Computed properties of KNaCu2TeSe (P3m1)

This crystal was derived from KNaCu2Te2 (P-3m1) by making a 1 + 1 superlattice of Te and Se (0001) planes (on the ordered crystal's own axes).

How was it computed?
PBEsol: plane-wave DFT (VASP), gave the structure
HSE06: hybrid DFT (VASP), relaxed for itself
PET-OMAD-S: machine-learned potential, relaxed for itself

Computing times, on virtual CPUs of a shared Intel Xeon server
Method | k-points | One run
PBEsol (VASP) | 7×7×3 | not given
r2SCAN (GPAW) | 7×7×3 | 2.7 min on 2 CPUs
TASK (GPAW) | 7×7×3 | 71 s on 2 CPUs
HSE06 (VASP) | 4×4×2 | not given
LC-ωPBE (VASP) | 4×4×2 | not given
PET-OMAD-S | n/a | under 1 s on 1 CPU
One run is the wall time to compute the 6-atom cell from scratch, at fixed geometry with those k-points, plus any analysis of its bands, orbitals and charges, which differs between methods. Semilocal runs correct the energies, forces and stresses of HSE06 (VASP) and LC-ωPBE (VASP) for a coarse k-mesh, and a single run's time leaves them out.

Spin-orbit coupling is left out of the properties listed below, though the crystal holds Te. The HSE06 k-mesh is coarse, which can put its gap about 0.1 eV off.

What does the calculation predict?
Property | Method and value
Band gap (eV) | PBEsol gives 0.00, HSE06 gives 0.91
Formation energy (eV/atom) | PBEsol gives −0.548, HSE06 gives −0.747, PET-OMAD-S gives −0.538
Volume per atom (Å³) | PBEsol gives 23.66, HSE06 gives 24.51, PET-OMAD-S gives 23.62
Bulk modulus (GPa) | PBEsol gives 38, PET-OMAD-S gives 36
Harmonic-mean electron mass (m_e) | HSE06 gives 0.162
Harmonic-mean hole mass (m_e) | HSE06 gives 0.26

It has no band gap in PBEsol. LC-ωPBE typically makes a semiconductor's gap 4.5 eV too wide. The hybrid LC-ωPBE in the program VASP disagrees on the band gap, giving 5.60 eV.

What is known of its stability?
At 0 K, PBEsol finds no imaginary vibration at the zone centre.

Where are the atoms?
The crystal is trigonal, P3m1 (No. 156), with a = 4.258 Å, c = 9.040 Å. Its sites are Na 1a (0, 0, 0.511); K 1a (0, 0, 0.988); Cu 1b (1/3, 2/3, 0.280), 1c (2/3, 1/3, 0.722); Se 1b (1/3, 2/3, 0.730); Te 1c (2/3, 1/3, 0.270).